Relaxed structures: Ba3MgNb2O9

In Ba3MgNb2O9, every Ba atom was replaced by Sr or Pb. Each began in the structure of Ba3MgNb2O9, and the atoms and the lattice relaxed within its symmetry.

Ba3MgNb2O9 (P-3m1), relaxed in PBE:
{"group": "P-3m1", "cell": {"a": 5.824, "c": 7.147}, "sites": [["Ba", "1a", 0, 0, 0], ["Ba", "2d", "1/3", "2/3", 0.6681], ["Mg", "1b", 0, 0, 0.5], ["Nb", "2d", "1/3", "2/3", 0.1789], ["O", "3e", 0, 0.5, 0], ["O", "6i", 0.172, 0.344, 0.3252]]}

Sr3MgNb2O9 (P-3m1), held on the lattice of Ba3MgNb2O9, relaxed in PBE:
{"group": "P-3m1", "cell": {"a": 5.824, "c": 7.147}, "sites": [["Mg", "1b", 0, 0, 0.5], ["Nb", "2d", "1/3", "2/3", 0.1816], ["O", "3e", 0, 0.5, 0], ["O", "6i", 0.171, 0.342, 0.3248], ["Sr", "1a", 0, 0, 0], ["Sr", "2d", "1/3", "2/3", 0.6778]]}
